Computed properties of Ti3MoRuCo (P4mm)

The starting structure is that of TiRu (Pm-3m), with 1/3 of the Ru replaced by Mo and 1/3 of the Ru replaced by Co in one ordered arrangement.

Method
VASP relaxed the cell in PBE, with PBE PAW potentials (Ti_sv, Co, Mo_sv, Ru_pv), a 450 eV cutoff, Gaussian smearing of 0.1 eV. That geometry also served for r2SCAN (VASP). A copy was also relaxed with the machine-learned potential MACE-MPA-0.

Computing times, on virtual CPUs of a shared server
Method | k-points | One run
PBE (VASP) | 13×13×4 | 3.2 min on 4 CPUs
r2SCAN (VASP) | 13×13×4 | 15 min on 4 CPUs
MACE-MPA-0 | n/a | under 1 s on 1 CPU
One run is the wall time to compute the 6-atom cell from scratch, at fixed geometry with those k-points, plus any analysis of its bands, orbitals and charges, which differs between methods.

The density of states is a broadened average over interpolated bands, and can be 20% or more from the value at the Fermi level itself. The spins were started parallel, and another order may lie lower.

Structure
The crystal is tetragonal (P4mm). Its primitive cell in extended XYZ format, in Å:
6
Lattice="-3.0779 0 0 0 -3.0779 0 0 0 9.2265" pbc="T T T"
Ti 0 0 9.156
Ti 0 0 3.106
Ti 0 0 6.192
Co -1.539 -1.539 7.64
Mo -1.539 -1.539 1.496
Ru -1.539 -1.539 4.703

Properties
Property | PBE | MACE-MPA-0 | r2SCAN
Formation energy (eV/atom) | −0.411 | −0.426 | n/a
Spin moment per atom (μB) | 0.05 | n/a | 0.08
Volume per atom (Å³) | 14.57 | 14.55 | n/a
Bulk modulus (GPa) | n/a | 178 | n/a
Density of states at E_F (states/eV per atom) | 0.77 | n/a | 0.66

It has no band gap in PBE, and the states at the Fermi level are mainly Ti d, Mo d and Co d.

Stability
At 0 K, MACE-MPA-0 finds no imaginary vibration in a supercell of 24 atoms.